Relaxed structures: BaSrGeSe4

In BaSrGeSe4, one Se atom in 16 (site 2 of 3) was replaced by As or Te. All runs used one cell of 28 atoms, in which the atoms and the lattice relaxed.

BaSrGeSe4 (P21/m), relaxed in HSE06:
{"group": "P2_1/m", "cell": {"a": 7.12, "b": 7.094, "c": 8.847, "beta": 107.92}, "sites": [["Ba", "2e", 0.2371, 0.25, 0.4332], ["Ge", "2e", 0.2786, 0.75, 0.1919], ["Se", "2e", 0.0901, 0.75, 0.3691], ["Se", "2e", 0.0941, 0.75, 0.9233], ["Se", "4f", 0.4978, 0.0059, 0.247], ["Sr", "2e", 0.2679, 0.25, 0.9438]]}

BaSrGeSe4 (P21/m), relaxed in HSEsol:
{"group": "P2_1/m", "cell": {"a": 7.007, "b": 6.977, "c": 8.742, "beta": 108.06}, "sites": [["Ba", "2e", 0.2358, 0.25, 0.4329], ["Ge", "2e", 0.2814, 0.75, 0.1929], ["Se", "2e", 0.0925, 0.75, 0.3719], ["Se", "2e", 0.0951, 0.75, 0.9218], ["Se", "4f", 0.4976, 0.5088, 0.7519], ["Sr", "2e", 0.2677, 0.25, 0.9433]]}

As substituting for Se (site 2 of 3) in BaSrGeSe4 (P21/m), 1 in 16, spin-polarized, relaxed in HSE06:
28
Lattice="-4.3696 0 -8.4055 7.1172 7.0954 -0.0296 7.1172 -7.0954 -0.0296" pbc="T T T"
Sr 0.689 1.727 -7.959
Sr 7.806 1.82 -7.989
Se 1.86 -1.774 -7.826
Se 1.907 5.322 -7.787
Ge 4.211 -5.297 -6.808
Ge 4.211 1.749 -6.808
Se 5.617 3.579 -6.375
Se 5.641 -3.495 -6.319
Se 5.641 -0.053 -6.319
Se -1.501 -0.031 -6.345
Se 9.5 1.79 -5.359
Se 2.383 1.758 -5.329
Ba 3.198 -1.774 -4.798
Ba 3.287 5.322 -4.804
Ba 6.621 -5.328 -3.649
Ba 6.621 1.781 -3.649
As 7.455 -1.774 -3.275
Se 0.347 -1.774 -3.103
Se 4.204 -3.591 -2.118
Se 4.204 0.043 -2.118
Se 11.351 0.039 -2.105
Se 4.234 3.508 -2.075
Ge 5.655 -1.774 -1.702
Ge 5.651 5.322 -1.626
Se 8.01 -5.218 -0.666
Se 8.01 1.67 -0.666
Sr 2.091 -1.774 -0.494
Sr 9.205 -1.774 -0.439

As substituting for Se (site 2 of 3) in BaSrGeSe4 (P21/m), 1 in 16, spin-polarized, relaxed in PBEsol:
28
Lattice="-4.2816 0 -8.3029 6.999 6.8841 -0.0424 6.999 -6.8841 -0.0424" pbc="T T T"
Sr 7.7 1.767 -7.882
Sr 0.701 1.675 -7.84
Se 1.788 -1.721 -7.656
Se 1.886 5.163 -7.676
Ge 4.167 -5.145 -6.74
Ge 4.167 1.703 -6.74
Se 5.613 -3.347 -6.279
Se -1.417 -0.086 -6.254
Se 5.613 -0.095 -6.279
Se 5.582 3.528 -6.296
Se 9.364 1.726 -5.256
Se 2.365 1.716 -5.214
Ba 3.225 -1.721 -4.733
Ba 3.213 5.163 -4.735
Ba 6.497 -5.142 -3.641
Ba 6.497 1.7 -3.641
As 7.344 -1.721 -3.29
Se 0.354 -1.721 -3.119
Se 4.102 -3.528 -2.089
Se 4.102 0.086 -2.089
Se 11.115 0.09 -2.117
Se 4.116 3.352 -2.074
Ge 5.617 -1.721 -1.692
Ge 5.556 5.163 -1.631
Se 7.87 -5.064 -0.715
Se 7.87 1.622 -0.715
Sr 2.057 -1.721 -0.504
Sr 8.967 -1.721 -0.532

As substituting for Se (site 2 of 3) in BaSrGeSe4 (P21/m), 1 in 16, spin-polarized, relaxed in r2SCAN:
28
Lattice="-4.3414 0 -8.4023 7.0905 7.1001 -0.0397 7.0905 -7.1001 -0.0397" pbc="T T T"
Sr 0.692 1.737 -7.965
Sr 7.782 1.814 -8.005
Se 1.854 -1.775 -7.828
Se 1.895 5.325 -7.792
Ge 4.218 -5.305 -6.809
Ge 4.218 1.755 -6.809
Se 5.623 3.588 -6.379
Se 5.642 -3.492 -6.332
Se 5.642 -0.058 -6.332
Se -1.467 -0.038 -6.339
Se 9.478 1.787 -5.367
Se 2.387 1.763 -5.328
Ba 3.182 -1.775 -4.809
Ba 3.273 5.325 -4.816
Ba 6.61 -5.331 -3.656
Ba 6.61 1.781 -3.656
As 7.431 -1.775 -3.283
Se 0.343 -1.775 -3.109
Se 4.18 -3.598 -2.126
Se 4.18 0.047 -2.126
Se 11.295 0.045 -2.127
Se 4.204 3.505 -2.088
Ge 5.63 -1.775 -1.715
Ge 5.616 5.325 -1.641
Se 7.991 -5.243 -0.675
Se 7.991 1.693 -0.675
Sr 2.087 -1.775 -0.493
Sr 9.167 -1.775 -0.461

As substituting for Se (site 2 of 3) in BaSrGeSe4 (P21/m), 1 in 16, spin-polarized, relaxed in HSEsol:
28
Lattice="-4.2755 0 -8.29 6.9981 6.9818 -0.0471 6.9981 -6.9818 -0.0471" pbc="T T T"
Sr 0.695 1.708 -7.858
Sr 7.693 1.783 -7.905
Se 1.834 -1.745 -7.717
Se 1.881 5.236 -7.685
Ge 4.175 -5.214 -6.722
Ge 4.175 1.723 -6.722
Se -1.428 -0.052 -6.253
Se 5.571 3.543 -6.3
Se 5.592 -3.419 -6.243
Se 5.592 -0.072 -6.243
Se 9.362 1.753 -5.292
Se 2.364 1.738 -5.245
Ba 3.235 5.236 -4.757
Ba 3.152 -1.745 -4.749
Ba 6.527 -5.25 -3.618
Ba 6.527 1.759 -3.618
As 7.331 -1.745 -3.277
Se 0.339 -1.745 -3.088
Se 4.115 -3.554 -2.112
Se 4.115 0.063 -2.112
Se 11.134 0.059 -2.12
Se 4.136 3.432 -2.073
Ge 5.554 -1.745 -1.703
Ge 5.541 5.236 -1.631
Se 7.888 -5.138 -0.685
Se 7.888 1.647 -0.685
Sr 2.059 -1.745 -0.496
Sr 9.041 -1.745 -0.469

Te substituting for Se (site 2 of 3) in BaSrGeSe4 (P21/m), 1 in 16, relaxed in HSE06:
28
Lattice="-4.4237 0 -8.4262 7.1753 7.117 -0.0144 7.1753 -7.117 -0.0144" pbc="T T T"
Sr 7.865 1.748 -7.959
Sr 0.69 1.81 -7.944
Se 1.889 -1.779 -7.753
Se 1.88 5.338 -7.777
Ge 4.215 -5.338 -6.847
Ge 4.215 1.78 -6.847
Se 5.625 -3.528 -6.362
Se -1.509 -0.023 -6.4
Se 5.625 -0.031 -6.362
Se 5.666 3.582 -6.414
Se 9.591 1.748 -5.338
Se 2.415 1.81 -5.324
Ba 3.301 -1.779 -4.754
Ba 3.416 5.338 -4.802
Ba 6.636 -5.373 -3.678
Ba 6.636 1.815 -3.678
Te 7.508 -1.779 -3.304
Se 0.339 -1.779 -3.127
Se 11.472 0.034 -2.085
Se 4.296 3.524 -2.07
Se 4.243 -3.61 -2.037
Se 4.243 0.051 -2.037
Ge 5.63 -1.779 -1.554
Ge 5.714 5.338 -1.61
Se 8.031 -5.317 -0.676
Se 8.031 1.758 -0.676
Sr 2.051 -1.779 -0.493
Sr 9.265 -1.779 -0.464

Te substituting for Se (site 2 of 3) in BaSrGeSe4 (P21/m), 1 in 16, relaxed in PBEsol:
28
Lattice="-4.3262 0 -8.2983 7.0408 6.9874 -0.0266 7.0408 -6.9874 -0.0266" pbc="T T T"
Sr 7.744 1.712 -7.845
Sr 0.703 1.782 -7.819
Se 1.846 -1.747 -7.6
Se 1.844 5.241 -7.627
Ge 4.174 -5.243 -6.753
Ge 4.174 1.749 -6.753
Se 5.584 -3.427 -6.266
Se -1.408 -0.062 -6.31
Se 5.584 -0.067 -6.266
Se 5.633 3.556 -6.337
Se 9.434 1.703 -5.223
Se 2.393 1.791 -5.197
Ba 3.255 -1.747 -4.683
Ba 3.382 5.241 -4.735
Ba 6.506 -5.285 -3.644
Ba 6.506 1.791 -3.644
Te 7.363 -1.747 -3.322
Se 0.318 -1.747 -3.139
Se 11.198 0.072 -2.078
Se 4.157 3.422 -2.052
Se 4.117 -3.586 -2.026
Se 4.117 0.092 -2.026
Ge 5.578 5.241 -1.598
Ge 5.504 -1.747 -1.546
Se 7.896 -5.209 -0.721
Se 7.896 1.715 -0.721
Sr 2.001 -1.747 -0.51
Sr 9.076 -1.747 -0.481

Te substituting for Se (site 2 of 3) in BaSrGeSe4 (P21/m), 1 in 16, relaxed in r2SCAN:
28
Lattice="-4.4043 0 -8.4254 7.1542 7.1207 -0.0199 7.1542 -7.1207 -0.0199" pbc="T T T"
Sr 7.845 1.749 -7.968
Sr 0.691 1.811 -7.948
Se 1.876 -1.78 -7.756
Se 1.868 5.34 -7.777
Ge 4.22 -5.342 -6.85
Ge 4.22 1.782 -6.85
Se 5.626 -3.526 -6.369
Se -1.484 -0.029 -6.401
Se 5.626 -0.035 -6.369
Se 5.67 3.589 -6.421
Se 9.573 1.749 -5.34
Se 2.419 1.811 -5.32
Ba 3.282 -1.78 -4.762
Ba 3.408 5.34 -4.81
Ba 6.629 -5.379 -3.682
Ba 6.629 1.818 -3.682
Te 7.489 -1.78 -3.312
Se 0.332 -1.78 -3.134
Se 11.426 0.04 -2.093
Se 4.271 3.521 -2.073
Se 4.217 -3.617 -2.043
Se 4.217 0.057 -2.043
Ge 5.6 -1.78 -1.563
Ge 5.684 5.34 -1.615
Se 8.018 -5.326 -0.683
Se 8.018 1.765 -0.683
Sr 2.046 -1.78 -0.495
Sr 9.242 -1.78 -0.468

Te substituting for Se (site 2 of 3) in BaSrGeSe4 (P21/m), 1 in 16, relaxed in HSEsol:
28
Lattice="-4.3413 0 -8.3129 7.0612 7.0027 -0.0244 7.0612 -7.0027 -0.0244" pbc="T T T"
Sr 7.753 1.717 -7.863
Sr 0.692 1.784 -7.839
Se 1.849 5.252 -7.665
Se 1.859 -1.751 -7.64
Ge 4.173 -5.255 -6.762
Ge 4.173 1.754 -6.762
Se 5.571 -3.454 -6.28
Se -1.445 -0.043 -6.316
Se 5.571 -0.047 -6.28
Se 5.616 3.545 -6.34
Se 9.456 1.713 -5.259
Se 2.395 1.789 -5.234
Ba 3.248 -1.751 -4.697
Ba 3.367 5.252 -4.749
Ba 6.54 -5.293 -3.641
Ba 6.54 1.792 -3.641
Te 7.386 -1.751 -3.292
Se 0.324 -1.751 -3.112
Se 11.261 0.053 -2.08
Se 4.2 3.449 -2.055
Se 4.155 -3.572 -2.025
Se 4.155 0.071 -2.025
Ge 5.606 5.252 -1.601
Ge 5.53 -1.751 -1.547
Se 7.914 -5.231 -0.694
Se 7.914 1.73 -0.694
Sr 2.017 -1.751 -0.498
Sr 9.116 -1.751 -0.474
